Relaxed structures: Ti2CuAl

One point defect at a time was put into Ti2CuAl: Cu-on-Al antisite; Cu-on-Ti antisite (next to 8 Al and 4 Ti); Cu vacancy. The perfect cell has 32 atoms. Its lattice was held, and the atoms relaxed.

Ti2CuAl (P4/mmm), relaxed in PBEsol (VASP):
{"group": "P4/mmm", "cell": {"a": 2.793, "c": 15.136}, "sites": [["Al", "2h", 0.5, 0.5, 0.133], ["Cu", "2h", 0.5, 0.5, 0.3818], ["Ti", "1a", 0, 0, 0], ["Ti", "1b", 0, 0, 0.5], ["Ti", "2g", 0, 0, 0.2639]]}

A neutral Cu-on-Al antisite in Ti2CuAl (P4/mmm), 32-atom cell, relaxed in PBEsol (VASP):
{"group": "I4mm", "cell": {"a": 5.586, "c": 30.273}, "sites": [["Al", "2a", 0, 0, 0.0658], ["Al", "2a", 0, 0, 0.5657], ["Al", "2a", 0, 0, 0.9335], ["Al", "4b", 0, 0.5, 0.0659], ["Al", "4b", 0, 0.5, 0.4337], ["Cu", "2a", 0, 0, 0.191], ["Cu", "2a", 0, 0, 0.3091], ["Cu", "2a", 0, 0, 0.4332], ["Cu", "2a", 0, 0, 0.6909], ["Cu", "2a", 0, 0, 0.8098], ["Cu", "4b", 0, 0.5, 0.191], ["Cu", "4b", 0, 0.5, 0.3097], ["Ti", "8c", 0.2488, 0.2488, 0.369], ["Ti", "8c", 0.2492, 0.2492, 0.4993], ["Ti", "8c", 0.2496, 0.2496, 0.7503], ["Ti", "8c", 0.25, 0.25, 0.1315]]}

A neutral Cu-on-Ti antisite (next to 8 Al and 4 Ti) in Ti2CuAl (P4/mmm), 32-atom cell, relaxed in PBEsol (VASP):
{"group": "I4/mmm", "cell": {"a": 5.586, "c": 30.273}, "sites": [["Al", "16m", 0.2464, 0.2464, 0.435], ["Cu", "2b", 0, 0, 0.5], ["Cu", "16m", 0.2488, 0.2488, 0.1904], ["Ti", "2a", 0, 0, 0], ["Ti", "4c", 0, 0.5, 0], ["Ti", "4d", 0, 0.5, 0.25], ["Ti", "4e", 0, 0, 0.1322], ["Ti", "4e", 0, 0, 0.2501], ["Ti", "4e", 0, 0, 0.3666], ["Ti", "8g", 0, 0.5, 0.1289]]}

A neutral Cu vacancy in Ti2CuAl (P4/mmm), 32-atom cell, relaxed in PBEsol (VASP):
{"group": "I4mm", "cell": {"a": 5.586, "c": 30.273}, "sites": [["Al", "2a", 0, 0, 0.0677], ["Al", "2a", 0, 0, 0.4335], ["Al", "2a", 0, 0, 0.5678], ["Al", "2a", 0, 0, 0.9336], ["Al", "4b", 0, 0.5, 0.0677], ["Al", "4b", 0, 0.5, 0.4336], ["Cu", "2a", 0, 0, 0.3068], ["Cu", "2a", 0, 0, 0.6911], ["Cu", "2a", 0, 0, 0.8074], ["Cu", "4b", 0, 0.5, 0.191], ["Cu", "4b", 0, 0.5, 0.3084], ["Ti", "8c", 0.2488, 0.2488, 0.2488], ["Ti", "8c", 0.2492, 0.2492, 0.1332], ["Ti", "8c", 0.2498, 0.2498, 0.0007], ["Ti", "8c", 0.25, 0.25, 0.8674]]}
